Relaxed structures: S

The crystal structure of S at 4.5 GPa was changed from P3221 to R-3m, Pmc21 or C2/m. The composition was held, and the atoms and the lattice relaxed at 4.5 GPa within each structure's symmetry.

S (P3221), at 4.5 GPa, relaxed in PBEsol (GPAW) (doubtful):
{"group": "P3_221", "cell": {"a": 3.771, "c": 4.495}, "sites": [["S", "3a", 0, 0.2257, "1/3"]]}

S (Pm-3m), at 4.5 GPa, relaxed in PBEsol (GPAW):
{"group": "Pm-3m", "cell": {"a": 2.502}, "sites": [["S", "1b", 0.5, 0.5, 0.5]]}

S (Pbam), at 4.5 GPa, relaxed in PBEsol (GPAW):
{"group": "Pbam", "cell": {"a": 3.814, "b": 7.557, "c": 2.42}, "sites": [["S", "4h", 0.1644, 0.8896, 0.5]]}

S (C2/m), at 4.5 GPa, relaxed in PBEsol (GPAW):
{"group": "C2/m", "cell": {"a": 6.012, "b": 3.383, "c": 4.682, "beta": 92.0}, "sites": [["S", "2a", 0, 0, 0], ["S", "4i", 0.1939, 0.5, 0.6556]]}
